Crystal record: ZrTi3Si3Ge (Pm)

ZrTi3Si3Ge was built from NbTi3Si3Ge (Pm; itself made from TiSi by substitution) by replacing Nb by Zr.

The DFT code relaxed the cell in PBEsol, with the DFT code's soft PAW datasets, plane waves to 420 eV, Gaussian smearing of 0.1 eV. A copy was also relaxed with the machine-learned potential PET-OMAD-S.

Computing times, on virtual CPUs of a shared Intel Xeon (Granite Rapids) server
Method | k-points | One run
PBEsol | 8×10×5 | 2.5 min on 1 CPU
r2SCAN+SOC | 8×10×5 | 9.6 min on 2 CPUs
PET-OMAD-S | n/a | under 1 s on 1 CPU
One run is the wall time to compute the 8-atom cell from scratch, at fixed geometry with those k-points, plus any analysis of its bands, orbitals and charges, which differs between methods.

The cell's proportions changed by 48% as it relaxed. The density of states is a broadened average over interpolated bands, and can be 20% or more from the value at the Fermi level itself.

The crystal is monoclinic (Pm). Its primitive cell in extended XYZ format, in Å:
8
Lattice="5.0403 0 -0.7231 0 3.6408 0 -1.528 0 6.9814" pbc="T T T"
Si 1.632 0 4.598
Si 2.298 0 1.044
Si 3.13 1.82 4.969
Ti 1.449 1.82 2.708
Ti 0.635 1.82 6.179
Ti 4.872 0 -0.248
Ge 3.952 1.82 1.326
Zr 4.116 0 3.304

Method | Formation energy (eV/atom) | Volume per atom (Å³) | Bulk modulus (GPa) | Density of states at E_F (states/eV per atom)
PBEsol | −0.826 | 15.51 | n/a | 0.36
PET-OMAD-S | −0.833 | 15.53 | 138 | n/a

It has no band gap in PBEsol, and the states at the Fermi level are mainly Ti d.

At 0 K, PET-OMAD-S finds no imaginary vibration in a supercell of 32 atoms.